Relaxed structures: NbAl3

In NbAl3, one Al atom in 27 (site 2 of 2) was replaced by Cd or Hg. All runs used one cell of 36 atoms, in which the atoms and the lattice relaxed.

NbAl3 (I4/mmm), relaxed in HSEsol:
{"group": "I4/mmm", "cell": {"a": 3.808, "c": 8.545}, "sites": [["Al", "2b", 0, 0, 0.5], ["Al", "4d", 0, 0.5, 0.25], ["Nb", "2a", 0, 0, 0]]}

Cd substituting for Al (site 2 of 2) in NbAl3 (I4/mmm), 1 in 27, relaxed in r2SCAN:
{"group": "I-4m2", "cell": {"a": 11.517, "c": 8.641}, "sites": [["Al", "2a", 0, 0, 0], ["Al", "2c", 0, 0.5, 0.25], ["Al", "8g", 0.1666, 0.1666, 0.5], ["Al", "8h", 0.1665, 0.3335, 0.25], ["Al", "8h", 0.168, 0.332, 0.75], ["Al", "8i", 0, 0.1662, 0.2495], ["Al", "8i", 0, 0.1673, 0.75], ["Al", "8i", 0, 0.334, 0.0012], ["Cd", "2d", 0, 0.5, 0.75], ["Nb", "2b", 0, 0, 0.5], ["Nb", "8g", 0.1666, 0.1666, 0], ["Nb", "8i", 0, 0.3301, 0.4951]]}

Cd substituting for Al (site 2 of 2) in NbAl3 (I4/mmm), 1 in 27, relaxed in PBEsol:
{"group": "I-4m2", "cell": {"a": 11.484, "c": 8.625}, "sites": [["Al", "2a", 0, 0, 0], ["Al", "2c", 0, 0.5, 0.25], ["Al", "8g", 0.1666, 0.1666, 0.5], ["Al", "8h", 0.1665, 0.3335, 0.25], ["Al", "8h", 0.1678, 0.3322, 0.75], ["Al", "8i", 0, 0.1663, 0.2494], ["Al", "8i", 0, 0.1672, 0.75], ["Al", "8i", 0, 0.3341, 0.0004], ["Cd", "2d", 0, 0.5, 0.75], ["Nb", "2b", 0, 0, 0.5], ["Nb", "8g", 0.1666, 0.1666, 0], ["Nb", "8i", 0, 0.3301, 0.4952]]}

Cd substituting for Al (site 2 of 2) in NbAl3 (I4/mmm), 1 in 27, relaxed in HSE06:
{"group": "I-4m2", "cell": {"a": 11.498, "c": 8.652}, "sites": [["Al", "2b", 0, 0, 0.5], ["Al", "2d", 0, 0.5, 0.75], ["Al", "8g", 0.1666, 0.1666, 0], ["Al", "8h", 0.1664, 0.3336, 0.75], ["Al", "8h", 0.1682, 0.3318, 0.25], ["Al", "8i", 0, 0.1663, 0.7495], ["Al", "8i", 0, 0.1673, 0.25], ["Al", "8i", 0, 0.334, 0.5006], ["Cd", "2c", 0, 0.5, 0.25], ["Nb", "2a", 0, 0, 0], ["Nb", "8g", 0.1666, 0.1666, 0.5], ["Nb", "8i", 0, 0.33, 0.9948]]}

Cd substituting for Al (site 2 of 2) in NbAl3 (I4/mmm), 1 in 27, relaxed in HSEsol:
{"group": "I-4m2", "cell": {"a": 11.438, "c": 8.606}, "sites": [["Al", "2a", 0, 0, 0], ["Al", "2c", 0, 0.5, 0.25], ["Al", "8g", 0.1666, 0.1666, 0.5], ["Al", "8h", 0.1665, 0.3335, 0.25], ["Al", "8h", 0.1679, 0.3321, 0.75], ["Al", "8i", 0, 0.1664, 0.2495], ["Al", "8i", 0, 0.1672, 0.7499], ["Al", "8i", 0, 0.3341, 0.0004], ["Cd", "2d", 0, 0.5, 0.75], ["Nb", "2b", 0, 0, 0.5], ["Nb", "8g", 0.1666, 0.1666, 0], ["Nb", "8i", 0, 0.3301, 0.495]]}

Hg substituting for Al (site 2 of 2) in NbAl3 (I4/mmm), 1 in 27, relaxed in r2SCAN:
{"group": "I-4m2", "cell": {"a": 11.516, "c": 8.645}, "sites": [["Al", "2b", 0, 0, 0.5], ["Al", "2d", 0, 0.5, 0.75], ["Al", "8g", 0.1666, 0.1666, 0], ["Al", "8h", 0.1667, 0.3333, 0.75], ["Al", "8h", 0.1678, 0.3322, 0.25], ["Al", "8i", 0, 0.1662, 0.7492], ["Al", "8i", 0, 0.167, 0.2499], ["Al", "8i", 0, 0.3339, 0.5018], ["Hg", "2c", 0, 0.5, 0.25], ["Nb", "2a", 0, 0, 0], ["Nb", "8g", 0.1666, 0.1666, 0.5], ["Nb", "8i", 0, 0.3298, 0.9946]]}

Hg substituting for Al (site 2 of 2) in NbAl3 (I4/mmm), 1 in 27, relaxed in PBEsol:
{"group": "I-4m2", "cell": {"a": 11.482, "c": 8.632}, "sites": [["Al", "2a", 0, 0, 0], ["Al", "2c", 0, 0.5, 0.25], ["Al", "8g", 0.1666, 0.1666, 0.5], ["Al", "8h", 0.1666, 0.3334, 0.25], ["Al", "8h", 0.1677, 0.3323, 0.75], ["Al", "8i", 0, 0.1663, 0.2492], ["Al", "8i", 0, 0.1669, 0.7499], ["Al", "8i", 0, 0.334, 0.0009], ["Hg", "2d", 0, 0.5, 0.75], ["Nb", "2b", 0, 0, 0.5], ["Nb", "8g", 0.1666, 0.1666, 0], ["Nb", "8i", 0, 0.3298, 0.4946]]}

Hg substituting for Al (site 2 of 2) in NbAl3 (I4/mmm), 1 in 27, relaxed in HSE06:
{"group": "I-4m2", "cell": {"a": 11.496, "c": 8.654}, "sites": [["Al", "2a", 0, 0, 0], ["Al", "2d", 0, 0.5, 0.75], ["Al", "8g", 0.1665, 0.1665, 0], ["Al", "8g", 0.1679, 0.1679, 0.5], ["Al", "8h", 0.1666, 0.3334, 0.25], ["Al", "8i", 0, 0.166, 0.7508], ["Al", "8i", 0, 0.333, 0.4999], ["Al", "8i", 0, 0.3337, 0.9992], ["Hg", "2b", 0, 0, 0.5], ["Nb", "2c", 0, 0.5, 0.25], ["Nb", "8h", 0.1666, 0.3334, 0.75], ["Nb", "8i", 0, 0.1702, 0.2443]]}

Hg substituting for Al (site 2 of 2) in NbAl3 (I4/mmm), 1 in 27, relaxed in HSEsol:
{"group": "I-4m2", "cell": {"a": 11.436, "c": 8.609}, "sites": [["Al", "2b", 0, 0, 0.5], ["Al", "2d", 0, 0.5, 0.75], ["Al", "8g", 0.1666, 0.1666, 0], ["Al", "8h", 0.1666, 0.3334, 0.75], ["Al", "8h", 0.1677, 0.3323, 0.25], ["Al", "8i", 0, 0.1664, 0.7491], ["Al", "8i", 0, 0.1669, 0.2499], ["Al", "8i", 0, 0.334, 0.5005], ["Hg", "2c", 0, 0.5, 0.25], ["Nb", "2a", 0, 0, 0], ["Nb", "8g", 0.1666, 0.1666, 0.5], ["Nb", "8i", 0, 0.3298, 0.9945]]}
